Relaxed structures: Hg2Zn3SSe4

In Hg2Zn3SSe4, every Zn atom was replaced by Be, Mg, Cd or Pb. Each began in the structure of Hg2Zn3SSe4, and the atoms and the lattice relaxed within its symmetry.

Hg2Zn3SSe4 (R3m), relaxed in HSE06 (VASP):
{"group": "R3m", "cell": {"a": 4.121, "c": 50.787}, "sites": [["Hg", "3a", 0, 0, 0.3956], ["Hg", "3a", 0, 0, 0.8031], ["S", "3a", 0, 0, 0.0442], ["Se", "3a", 0, 0, 0.2522], ["Se", "3a", 0, 0, 0.4477], ["Se", "3a", 0, 0, 0.6495], ["Se", "3a", 0, 0, 0.8551], ["Zn", "3a", 0, 0, 0.2037], ["Zn", "3a", 0, 0, 0.601], ["Zn", "3a", 0, 0, 0.9981]]}

Hg2Zn3SSe4 (R3m), relaxed in PBEsol (VASP):
{"group": "R3m", "cell": {"a": 4.082, "c": 50.401}, "sites": [["Hg", "3a", 0, 0, 0.1965], ["Hg", "3a", 0, 0, 0.6046], ["S", "3a", 0, 0, 0.9563], ["Se", "3a", 0, 0, 0.1445], ["Se", "3a", 0, 0, 0.3506], ["Se", "3a", 0, 0, 0.5525], ["Se", "3a", 0, 0, 0.7476], ["Zn", "3a", 0, 0, 0.0021], ["Zn", "3a", 0, 0, 0.399], ["Zn", "3a", 0, 0, 0.7961]]}

Hg2Zn3SSe4 (R3m), relaxed in LDA (SIESTA):
{"group": "R3m", "cell": {"a": 4.06, "c": 50.178}, "sites": [["Hg", "3a", 0, 0, 0.1966], ["Hg", "3a", 0, 0, 0.605], ["S", "3a", 0, 0, 0.9561], ["Se", "3a", 0, 0, 0.1446], ["Se", "3a", 0, 0, 0.3505], ["Se", "3a", 0, 0, 0.5527], ["Se", "3a", 0, 0, 0.7475], ["Zn", "3a", 0, 0, 0.002], ["Zn", "3a", 0, 0, 0.399], ["Zn", "3a", 0, 0, 0.796]]}

Hg2Be3SSe4 (R3m), relaxed in PBEsol (VASP):
{"group": "R3m", "cell": {"a": 3.836, "c": 48.667}, "sites": [["Be", "3a", 0, 0, 0.2082], ["Be", "3a", 0, 0, 0.6013], ["Be", "3a", 0, 0, 0.9942], ["Hg", "3a", 0, 0, 0.3937], ["Hg", "3a", 0, 0, 0.8083], ["S", "3a", 0, 0, 0.0362], ["Se", "3a", 0, 0, 0.2536], ["Se", "3a", 0, 0, 0.4465], ["Se", "3a", 0, 0, 0.6466], ["Se", "3a", 0, 0, 0.8613]]}

Hg2Be3SSe4 (R3m), relaxed in r2SCAN (VASP):
{"group": "R3m", "cell": {"a": 3.86, "c": 49.053}, "sites": [["Be", "3a", 0, 0, 0.2084], ["Be", "3a", 0, 0, 0.6015], ["Be", "3a", 0, 0, 0.9943], ["Hg", "3a", 0, 0, 0.3939], ["Hg", "3a", 0, 0, 0.8083], ["S", "3a", 0, 0, 0.0361], ["Se", "3a", 0, 0, 0.2535], ["Se", "3a", 0, 0, 0.4465], ["Se", "3a", 0, 0, 0.6464], ["Se", "3a", 0, 0, 0.8612]]}

Hg2Mg3SSe4 (R3m), relaxed in PBEsol (VASP):
{"group": "R3m", "cell": {"a": 4.231, "c": 51.382}, "sites": [["Hg", "3a", 0, 0, 0.1993], ["Hg", "3a", 0, 0, 0.6036], ["Mg", "3a", 0, 0, 0.3991], ["Mg", "3a", 0, 0, 0.7988], ["Mg", "3a", 0, 0, 0.9997], ["S", "3a", 0, 0, 0.9522], ["Se", "3a", 0, 0, 0.1477], ["Se", "3a", 0, 0, 0.3491], ["Se", "3a", 0, 0, 0.5519], ["Se", "3a", 0, 0, 0.7487]]}

Hg2Mg3SSe4 (R3m), relaxed in r2SCAN (VASP):
{"group": "R3m", "cell": {"a": 4.241, "c": 51.658}, "sites": [["Hg", "3a", 0, 0, 0.3964], ["Hg", "3a", 0, 0, 0.8012], ["Mg", "3a", 0, 0, 0.2015], ["Mg", "3a", 0, 0, 0.6008], ["Mg", "3a", 0, 0, 0.9998], ["S", "3a", 0, 0, 0.0471], ["Se", "3a", 0, 0, 0.2514], ["Se", "3a", 0, 0, 0.4481], ["Se", "3a", 0, 0, 0.6506], ["Se", "3a", 0, 0, 0.8529]]}

Hg2Cd3SSe4 (R3m), relaxed in HSE06 (VASP):
{"group": "R3m", "cell": {"a": 4.319, "c": 52.927}, "sites": [["Cd", "3a", 0, 0, 0.0017], ["Cd", "3a", 0, 0, 0.2002], ["Cd", "3a", 0, 0, 0.601], ["Hg", "3a", 0, 0, 0.3978], ["Hg", "3a", 0, 0, 0.7994], ["S", "3a", 0, 0, 0.05], ["Se", "3a", 0, 0, 0.2505], ["Se", "3a", 0, 0, 0.4484], ["Se", "3a", 0, 0, 0.6512], ["Se", "3a", 0, 0, 0.8498]]}

Hg2Cd3SSe4 (R3m), relaxed in PBEsol (VASP):
{"group": "R3m", "cell": {"a": 4.288, "c": 52.439}, "sites": [["Cd", "3a", 0, 0, 0.0017], ["Cd", "3a", 0, 0, 0.2003], ["Cd", "3a", 0, 0, 0.6011], ["Hg", "3a", 0, 0, 0.3974], ["Hg", "3a", 0, 0, 0.7994], ["S", "3a", 0, 0, 0.0499], ["Se", "3a", 0, 0, 0.2506], ["Se", "3a", 0, 0, 0.4483], ["Se", "3a", 0, 0, 0.6513], ["Se", "3a", 0, 0, 0.85]]}

Hg2Cd3SSe4 (R3m), relaxed in r2SCAN (VASP):
{"group": "R3m", "cell": {"a": 4.322, "c": 52.849}, "sites": [["Cd", "3a", 0, 0, 0.0016], ["Cd", "3a", 0, 0, 0.2003], ["Cd", "3a", 0, 0, 0.601], ["Hg", "3a", 0, 0, 0.3976], ["Hg", "3a", 0, 0, 0.7994], ["S", "3a", 0, 0, 0.0498], ["Se", "3a", 0, 0, 0.2506], ["Se", "3a", 0, 0, 0.4483], ["Se", "3a", 0, 0, 0.6513], ["Se", "3a", 0, 0, 0.85]]}

Hg2Pb3SSe4 (R3m), unstable to distortion according to a learned potential, relaxed in PBEsol (VASP):
{"group": "R3m", "cell": {"a": 4.285, "c": 62.226}, "sites": [["Hg", "3a", 0, 0, 0.2056], ["Hg", "3a", 0, 0, 0.5966], ["Pb", "3a", 0, 0, 0.3975], ["Pb", "3a", 0, 0, 0.805], ["Pb", "3a", 0, 0, 0.9902], ["S", "3a", 0, 0, 0.9404], ["Se", "3a", 0, 0, 0.1612], ["Se", "3a", 0, 0, 0.3471], ["Se", "3a", 0, 0, 0.5522], ["Se", "3a", 0, 0, 0.7543]]}

Hg2Pb3SSe4 (R3m), unstable to distortion according to a learned potential, relaxed in r2SCAN (VASP):
{"group": "R3m", "cell": {"a": 4.308, "c": 63.611}, "sites": [["Hg", "3a", 0, 0, 0.4037], ["Hg", "3a", 0, 0, 0.794], ["Pb", "3a", 0, 0, 0.0098], ["Pb", "3a", 0, 0, 0.1943], ["Pb", "3a", 0, 0, 0.6021], ["S", "3a", 0, 0, 0.0603], ["Se", "3a", 0, 0, 0.2459], ["Se", "3a", 0, 0, 0.448], ["Se", "3a", 0, 0, 0.6534], ["Se", "3a", 0, 0, 0.8385]]}

Hg2Pb3SSe4 (R3m), unstable to distortion according to a learned potential, relaxed in LDA (SIESTA):
{"group": "R3m", "cell": {"a": 4.267, "c": 61.407}, "sites": [["Hg", "3a", 0, 0, 0.4031], ["Hg", "3a", 0, 0, 0.7943], ["Pb", "3a", 0, 0, 0.0105], ["Pb", "3a", 0, 0, 0.1953], ["Pb", "3a", 0, 0, 0.603], ["S", "3a", 0, 0, 0.0597], ["Se", "3a", 0, 0, 0.2455], ["Se", "3a", 0, 0, 0.4474], ["Se", "3a", 0, 0, 0.653], ["Se", "3a", 0, 0, 0.8384]]}

Hg2Cd3SSe4 (R3m), held on the lattice of Hg2Zn3SSe4, relaxed in HSE06 (VASP):
{"group": "R3m", "cell": {"a": 4.121, "c": 50.783}, "sites": [["Cd", "3a", 0, 0, 0.3988], ["Cd", "3a", 0, 0, 0.7996], ["Cd", "3a", 0, 0, 0.9981], ["Hg", "3a", 0, 0, 0.2005], ["Hg", "3a", 0, 0, 0.6026], ["S", "3a", 0, 0, 0.9499], ["Se", "3a", 0, 0, 0.1502], ["Se", "3a", 0, 0, 0.3488], ["Se", "3a", 0, 0, 0.5521], ["Se", "3a", 0, 0, 0.7495]]}

Hg2Cd3SSe4 (R3m), held on the lattice of Hg2Zn3SSe4, relaxed in PBEsol (VASP):
{"group": "R3m", "cell": {"a": 4.082, "c": 50.401}, "sites": [["Cd", "3a", 0, 0, 0.002], ["Cd", "3a", 0, 0, 0.2006], ["Cd", "3a", 0, 0, 0.6014], ["Hg", "3a", 0, 0, 0.397], ["Hg", "3a", 0, 0, 0.7997], ["S", "3a", 0, 0, 0.05], ["Se", "3a", 0, 0, 0.2505], ["Se", "3a", 0, 0, 0.4477], ["Se", "3a", 0, 0, 0.6512], ["Se", "3a", 0, 0, 0.8499]]}

Hg2Cd3SSe4 (R3m), held on the lattice of Hg2Zn3SSe4, relaxed in r2SCAN (VASP):
{"group": "R3m", "cell": {"a": 4.104, "c": 50.779}, "sites": [["Cd", "3a", 0, 0, 0.002], ["Cd", "3a", 0, 0, 0.2006], ["Cd", "3a", 0, 0, 0.6014], ["Hg", "3a", 0, 0, 0.3973], ["Hg", "3a", 0, 0, 0.7997], ["S", "3a", 0, 0, 0.05], ["Se", "3a", 0, 0, 0.2504], ["Se", "3a", 0, 0, 0.4477], ["Se", "3a", 0, 0, 0.6512], ["Se", "3a", 0, 0, 0.8498]]}
